Relaxed structures: TlMnCl3

One point defect at a time was put into TlMnCl3: Cl vacancy; Tl vacancy; Li interstitial. The perfect cell has 30 atoms. Its lattice was held, and the atoms relaxed.

TlMnCl3 (Pm-3m), spin-polarized, relaxed in r2SCAN:
{"group": "Pm-3m", "cell": {"a": 5.003}, "sites": [["Cl", "3c", 0, 0.5, 0.5], ["Mn", "1b", 0.5, 0.5, 0.5], ["Tl", "1a", 0, 0, 0]]}

TlMnCl3 (Pm-3m), spin-polarized, relaxed in r2SCAN+rVV10:
{"group": "Pm-3m", "cell": {"a": 4.964}, "sites": [["Cl", "3c", 0, 0.5, 0.5], ["Mn", "1b", 0.5, 0.5, 0.5], ["Tl", "1a", 0, 0, 0]]}

A neutral Cl vacancy in TlMnCl3 (Pm-3m), 30-atom cell, spin-polarized, relaxed in PBEsol:
29
Lattice="0 -4.9115 -4.9117 0 -4.9115 4.9117 -14.7344 -4.9115 0" pbc="T T T"
Cl -12.279 -9.823 -2.456
Mn -12.363 -7.367 -2.456
Cl -9.902 -7.367 -2.456
Mn -7.568 -7.367 -2.456
Mn -2.254 -7.367 -2.456
Cl -7.19 -4.971 -2.456
Cl -2.632 -4.971 -2.456
Cl -7.19 -7.367 -0.06
Cl -2.632 -7.367 -0.06
Cl -12.279 -12.279 0
Tl -14.661 -9.823 0
Tl -9.9 -9.823 0
Tl -4.912 -9.823 0
Cl -12.279 -7.367 0
Tl -14.661 -4.911 0
Tl -9.9 -4.911 0
Tl -4.912 -4.911 0
Cl -7.19 -2.456 0.06
Cl -2.632 -2.456 0.06
Cl -12.279 -9.823 2.456
Cl -14.655 -7.367 2.456
Mn -12.193 -7.367 2.456
Cl -9.733 -7.367 2.456
Mn -7.309 -7.367 2.456
Cl -4.911 -7.367 2.456
Mn -2.513 -7.367 2.456
Cl -0.089 -7.367 2.456
Cl -7.19 -4.852 2.456
Cl -2.632 -4.852 2.456

A neutral Cl vacancy in TlMnCl3 (Pm-3m), 30-atom cell, spin-polarized, relaxed in r2SCAN+rVV10:
29
Lattice="0 -4.9642 -4.9642 0 -4.9642 4.9642 -14.8927 -4.9642 0" pbc="T T T"
Cl -7.409 -7.446 -4.943
Cl -12.413 -9.929 -2.482
Cl -7.409 -9.908 -2.482
Mn -12.407 -7.446 -2.482
Cl -9.93 -7.446 -2.482
Mn -7.419 -7.446 -2.482
Mn -2.498 -7.446 -2.482
Cl -7.409 -4.985 -2.482
Cl -2.521 -4.985 -2.482
Cl -12.413 -12.411 -0.001
Tl -9.916 -9.928 0
Tl -4.966 -9.928 0
Tl -0.007 -9.928 0
Cl -12.413 -7.446 0.001
Cl -7.409 -7.446 -0.021
Cl -2.521 -7.446 -0.021
Tl -9.916 -4.964 0
Tl -4.966 -4.964 0
Tl -0.007 -4.964 0
Cl -2.521 -2.482 0.021
Cl -12.413 -9.928 2.482
Mn -12.41 -7.446 2.482
Cl -9.905 -7.446 2.482
Mn -7.43 -7.446 2.482
Cl -4.965 -7.446 2.482
Mn -2.5 -7.446 2.482
Cl -0.024 -7.446 2.482
Cl -2.521 -4.944 2.482
Cl -0.002 -2.482 2.482

A neutral Tl vacancy in TlMnCl3 (Pm-3m), 30-atom cell, spin-polarized, relaxed in r2SCAN:
{"group": "I422", "cell": {"a": 7.075, "c": 30.017}, "sites": [["Cl", "4c", 0, 0.5, 0], ["Cl", "8f", 0, 0.5, 0.1711], ["Cl", "8j", 0.2382, 0.2618, 0.25], ["Cl", "16k", 0.2464, 0.2468, 0.5884], ["Mn", "4d", 0, 0.5, 0.25], ["Mn", "8f", 0, 0.5, 0.0807], ["Tl", "2b", 0, 0, 0.5], ["Tl", "4e", 0, 0, 0.1614], ["Tl", "4e", 0, 0, 0.3366]]}

A neutral Tl vacancy in TlMnCl3 (Pm-3m), 30-atom cell, spin-polarized, relaxed in PBEsol:
{"group": "I422", "cell": {"a": 6.946, "c": 29.469}, "sites": [["Cl", "4c", 0, 0.5, 0], ["Cl", "8f", 0, 0.5, 0.1706], ["Cl", "8j", 0.2393, 0.2607, 0.25], ["Cl", "16k", 0.2464, 0.2471, 0.5882], ["Mn", "4d", 0, 0.5, 0.25], ["Mn", "8f", 0, 0.5, 0.0808], ["Tl", "2b", 0, 0, 0.5], ["Tl", "4e", 0, 0, 0.1617], ["Tl", "4e", 0, 0, 0.3365]]}

A neutral Tl vacancy in TlMnCl3 (Pm-3m), 30-atom cell, spin-polarized, relaxed in r2SCAN+rVV10:
{"group": "F222", "cell": {"a": 9.928, "b": 9.928, "c": 29.785}, "sites": [["Cl", "8h", 0.25, 0.25, 0], ["Cl", "8h", 0.25, 0.25, 0.1707], ["Cl", "8h", 0.25, 0.25, 0.6708], ["Cl", "8i", 0.25, 0.01, 0.25], ["Cl", "8j", 0.0101, 0.25, 0.75], ["Cl", "16k", 0.0001, 0.2467, 0.4115], ["Cl", "16k", 0.2468, 0.0002, 0.5885], ["Mn", "4c", 0.25, 0.25, 0.25], ["Mn", "4d", 0.25, 0.25, 0.75], ["Mn", "8h", 0.25, 0.25, 0.081], ["Mn", "8h", 0.25, 0.25, 0.581], ["Tl", "4b", 0, 0, 0.5], ["Tl", "8g", 0, 0, 0.1622], ["Tl", "8g", 0, 0, 0.3362]]}

A neutral Li interstitial in TlMnCl3 (Pm-3m), 30-atom cell, spin-polarized, relaxed in r2SCAN:
{"group": "C2/m", "cell": {"a": 10.006, "b": 10.006, "c": 15.821, "beta": 108.43}, "sites": [["Cl", "4h", 0, 0.25, 0.5], ["Cl", "4i", 0.0549, 0, 0.664], ["Cl", "4i", 0.0834, 0, 0.1628], ["Cl", "4i", 0.098, 0.5, 0.1899], ["Cl", "4i", 0.1053, 0.5, 0.6644], ["Cl", "4i", 0.2337, 0, 0.9985], ["Cl", "4i", 0.2415, 0.5, 0.483], ["Cl", "8j", 0.1621, 0.2509, 0.8308], ["Li", "2a", 0, 0, 0], ["Mn", "2c", 0, 0, 0.5], ["Mn", "2d", 0, 0.5, 0.5], ["Mn", "4i", 0.1609, 0, 0.8283], ["Mn", "4i", 0.1635, 0.5, 0.829], ["Tl", "4g", 0, 0.3233, 0], ["Tl", "8j", 0.1691, 0.2475, 0.3358]]}

A neutral Li interstitial in TlMnCl3 (Pm-3m), 30-atom cell, spin-polarized, relaxed in PBEsol (doubtful):
{"group": "Fmmm", "cell": {"a": 9.823, "b": 9.823, "c": 29.469}, "sites": [["Cl", "8f", 0.25, 0.25, 0.25], ["Cl", "8g", 0.2465, 0, 0], ["Cl", "8i", 0, 0, 0.0804], ["Cl", "8i", 0, 0, 0.2506], ["Cl", "8i", 0, 0, 0.4188], ["Cl", "16j", 0.25, 0.25, 0.0825], ["Cl", "16n", 0.248, 0, 0.1671], ["Li", "4a", 0, 0, 0], ["Mn", "8d", 0.25, 0, 0.25], ["Mn", "16n", 0.2495, 0, 0.0856], ["Tl", "8h", 0, 0.2004, 0.5], ["Tl", "16m", 0, 0.2496, 0.3301]]}

A neutral Li interstitial in TlMnCl3 (Pm-3m), 30-atom cell, spin-polarized, relaxed in r2SCAN+rVV10:
{"group": "C2/m", "cell": {"a": 9.928, "b": 9.928, "c": 15.698, "beta": 108.43}, "sites": [["Cl", "4h", 0, 0.2501, 0.5], ["Cl", "4i", 0.0551, 0, 0.6641], ["Cl", "4i", 0.0834, 0, 0.1632], ["Cl", "4i", 0.0978, 0.5, 0.1905], ["Cl", "4i", 0.1059, 0.5, 0.6646], ["Cl", "4i", 0.2345, 0, 0.9987], ["Cl", "4i", 0.2412, 0.5, 0.4823], ["Cl", "8j", 0.163, 0.2506, 0.8317], ["Li", "2a", 0, 0, 0], ["Mn", "2c", 0, 0, 0.5], ["Mn", "2d", 0, 0.5, 0.5], ["Mn", "4i", 0.1617, 0, 0.8286], ["Mn", "4i", 0.1635, 0.5, 0.8296], ["Tl", "4g", 0, 0.3212, 0], ["Tl", "8j", 0.1689, 0.2472, 0.3357]]}
